Ag4CuInSn2 (Pm)

The starting structure is that of Ag3Sn (Pmmn), with 1/6 of the Ag replaced by In and 1/6 of the Ag replaced by Cu in one ordered arrangement.

Method
VASP relaxed the cell in r2SCAN, with PBE PAW potentials (Cu, Ag, In_d, Sn_d), a 500 eV cutoff, Gaussian smearing of 0.1 eV. A copy was also relaxed with PBE (VASP) and the machine-learned potential PET-OMat-S.

Computing times, on virtual CPUs of a shared server
Method | k-points | One run
r2SCAN (VASP) | 7×9×7 | not given
r2SCAN (GPAW) | 7×9×7 | 5.2 min on 8 CPUs
PBE (VASP) | 7×9×7 | not given
TPSS (VASP) | 7×9×7 | not given
PET-OMat-S | n/a | under 1 s on 1 CPU
One run is the wall time to compute the 8-atom cell from scratch, at fixed geometry with those k-points, plus any analysis of its bands, orbitals and charges, which differs between methods.

The density of states is a broadened average over interpolated bands, and can be 20% or more from the value at the Fermi level itself.

Properties
Formation energy (eV/atom): r2SCAN gives 0.080, PBE gives 0.035, PET-OMat-S gives 0.024
Volume per atom (Å³): r2SCAN gives 19.49, PBE gives 20.13, PET-OMat-S gives 20.02
Bulk modulus (GPa): PET-OMat-S gives 62
Density of states at E_F (states/eV per atom): r2SCAN gives 0.29, PBE gives 0.32

It has no band gap in r2SCAN.

Stability
At 0 K, PET-OMat-S finds no imaginary vibration in a supercell of 64 atoms. In r2SCAN it is unstable against its elements.

Structure
The crystal is monoclinic (Pm). Its primitive cell in POSCAR format:
Ag4CuInSn2
1.0
-0.0451 5.8292 0
0 0 -4.5513
-5.8772 0.0105 0
Cu Ag In Sn
1 4 1 2
Direct
0.7168 0 0.5115
0.285 0.5 0.0317
0.1757 0 0.7504
0.8804 0.5 0.7223
0.7878 0.5 0.2252
0.109 0 0.2661
0.6395 0 0.9637
0.4058 0.5 0.529